Crystal record: Pt2AuCu3Pd2 (Fmmm)

Pt2AuCu3Pd2 was modelled from Pt2AuCu5 (I4/mmm) by replacing 40% of the Cu by Pd in an ordered pattern.

VASP relaxed the cell in r2SCAN, with PBE PAW potentials (Cu, Pd, Pt, Au), a 500 eV cutoff, Gaussian smearing of 0.1 eV. A copy was also relaxed with PBEsol (VASP) and the machine-learned potential PET-OMAD-S.

Computing times, on virtual CPUs of a shared Intel Xeon server
Method | k-points | One run
r2SCAN (VASP) | 10×10×10 | 4.7 min on 16 CPUs
PBEsol (VASP) | 10×10×10 | 4.3 min on 6 CPUs
PET-OMAD-S | n/a | under 1 s on 1 CPU
One run is the wall time to compute the 8-atom cell from scratch, at fixed geometry with those k-points, plus any analysis of its bands, orbitals and charges, which differs between methods.

The density of states is a broadened average over interpolated bands, and can be 20% or more from the value at the Fermi level itself.

Property | Method and value
Formation energy (eV/atom) | r2SCAN gives −0.085, PBEsol gives −0.066, PET-OMAD-S gives −0.071
Volume per atom (Å³) | r2SCAN gives 14.24, PBEsol gives 13.91, PET-OMAD-S gives 13.86
Bulk modulus (GPa) | PET-OMAD-S gives 189
Density of states within 0.4 eV of E_F (states/eV per atom) | r2SCAN gives 0.77, PBEsol gives 0.86

It has no band gap in r2SCAN, and the states at the Fermi level are mainly Pt d, Pd d and Cu d.

At 0 K, PET-OMAD-S finds no imaginary vibration in a supercell of 64 atoms.

data_Pt2AuCu3Pd2
_symmetry_space_group_name_H-M 'Fmmm'
_symmetry_Int_Tables_number 69
_cell_length_a 7.541
_cell_length_b 7.759
_cell_length_c 7.788
_cell_angle_alpha 90
_cell_angle_beta 90
_cell_angle_gamma 90
loop_
_atom_site_label
_atom_site_fract_x
_atom_site_fract_y
_atom_site_fract_z
Cu1 0 0 0
Pd1 0.25 0.25 0
Cu2 0 0.25 0.25
Pt1 0.25 0 0.25
Au1 0 0 0.5